Relaxed structures: NbRu5Al4

Hydrostatic pressure was applied to NbRu5Al4. The atoms and the lattice relaxed at each pressure.

NbRu5Al4 (P4/mmm), relaxed in MS-B86bl (VASP):
{"group": "P4/mmm", "cell": {"a": 3.047, "c": 14.974}, "sites": [["Al", "2g", 0, 0, 0.2085], ["Al", "2g", 0, 0, 0.4016], ["Nb", "1a", 0, 0, 0], ["Ru", "1d", 0.5, 0.5, 0.5], ["Ru", "2h", 0.5, 0.5, 0.1034], ["Ru", "2h", 0.5, 0.5, 0.3022]]}

NbRu5Al4 (P4/mmm), at 1.5 GPa, relaxed in r2SCAN (VASP):
{"group": "P4/mmm", "cell": {"a": 3.038, "c": 14.909}, "sites": [["Al", "2g", 0, 0, 0.2092], ["Al", "2g", 0, 0, 0.4017], ["Nb", "1a", 0, 0, 0], ["Ru", "1d", 0.5, 0.5, 0.5], ["Ru", "2h", 0.5, 0.5, 0.104], ["Ru", "2h", 0.5, 0.5, 0.3025]]}

NbRu5Al4 (P4/mmm), at 1.5 GPa, relaxed in PBEsol (VASP):
{"group": "P4/mmm", "cell": {"a": 3.027, "c": 14.861}, "sites": [["Al", "2g", 0, 0, 0.2085], ["Al", "2g", 0, 0, 0.4018], ["Nb", "1a", 0, 0, 0], ["Ru", "1d", 0.5, 0.5, 0.5], ["Ru", "2h", 0.5, 0.5, 0.1039], ["Ru", "2h", 0.5, 0.5, 0.3023]]}

NbRu5Al4 (P4/mmm), at 1.5 GPa, relaxed in MS-B86bl (VASP):
{"group": "P4/mmm", "cell": {"a": 3.04, "c": 14.943}, "sites": [["Al", "2g", 0, 0, 0.2086], ["Al", "2g", 0, 0, 0.4016], ["Nb", "1a", 0, 0, 0], ["Ru", "1d", 0.5, 0.5, 0.5], ["Ru", "2h", 0.5, 0.5, 0.1036], ["Ru", "2h", 0.5, 0.5, 0.3023]]}

NbRu5Al4 (P4/mmm), at 3 GPa, relaxed in r2SCAN (VASP):
{"group": "P4/mmm", "cell": {"a": 3.032, "c": 14.878}, "sites": [["Al", "2g", 0, 0, 0.2092], ["Al", "2g", 0, 0, 0.4018], ["Nb", "1a", 0, 0, 0], ["Ru", "1d", 0.5, 0.5, 0.5], ["Ru", "2h", 0.5, 0.5, 0.1042], ["Ru", "2h", 0.5, 0.5, 0.3025]]}

NbRu5Al4 (P4/mmm), at 3 GPa, relaxed in PBEsol (VASP):
{"group": "P4/mmm", "cell": {"a": 3.02, "c": 14.831}, "sites": [["Al", "2g", 0, 0, 0.2085], ["Al", "2g", 0, 0, 0.4018], ["Nb", "1a", 0, 0, 0], ["Ru", "1d", 0.5, 0.5, 0.5], ["Ru", "2h", 0.5, 0.5, 0.1041], ["Ru", "2h", 0.5, 0.5, 0.3024]]}

NbRu5Al4 (P4/mmm), at 3 GPa, relaxed in MS-B86bl (VASP):
{"group": "P4/mmm", "cell": {"a": 3.033, "c": 14.911}, "sites": [["Al", "2g", 0, 0, 0.2086], ["Al", "2g", 0, 0, 0.4016], ["Nb", "1a", 0, 0, 0], ["Ru", "1d", 0.5, 0.5, 0.5], ["Ru", "2h", 0.5, 0.5, 0.1037], ["Ru", "2h", 0.5, 0.5, 0.3023]]}

NbRu5Al4 (P4/mmm), at 6 GPa, relaxed in r2SCAN (VASP):
{"group": "P4/mmm", "cell": {"a": 3.019, "c": 14.819}, "sites": [["Al", "2g", 0, 0, 0.2093], ["Al", "2g", 0, 0, 0.4018], ["Nb", "1a", 0, 0, 0], ["Ru", "1d", 0.5, 0.5, 0.5], ["Ru", "2h", 0.5, 0.5, 0.1045], ["Ru", "2h", 0.5, 0.5, 0.3027]]}

NbRu5Al4 (P4/mmm), at 6 GPa, relaxed in PBEsol (VASP):
{"group": "P4/mmm", "cell": {"a": 3.007, "c": 14.774}, "sites": [["Al", "2g", 0, 0, 0.2086], ["Al", "2g", 0, 0, 0.4019], ["Nb", "1a", 0, 0, 0], ["Ru", "1d", 0.5, 0.5, 0.5], ["Ru", "2h", 0.5, 0.5, 0.1044], ["Ru", "2h", 0.5, 0.5, 0.3025]]}

NbRu5Al4 (P4/mmm), at 6 GPa, relaxed in MS-B86bl (VASP):
{"group": "P4/mmm", "cell": {"a": 3.02, "c": 14.851}, "sites": [["Al", "2g", 0, 0, 0.2086], ["Al", "2g", 0, 0, 0.4017], ["Nb", "1a", 0, 0, 0], ["Ru", "1d", 0.5, 0.5, 0.5], ["Ru", "2h", 0.5, 0.5, 0.104], ["Ru", "2h", 0.5, 0.5, 0.3024]]}
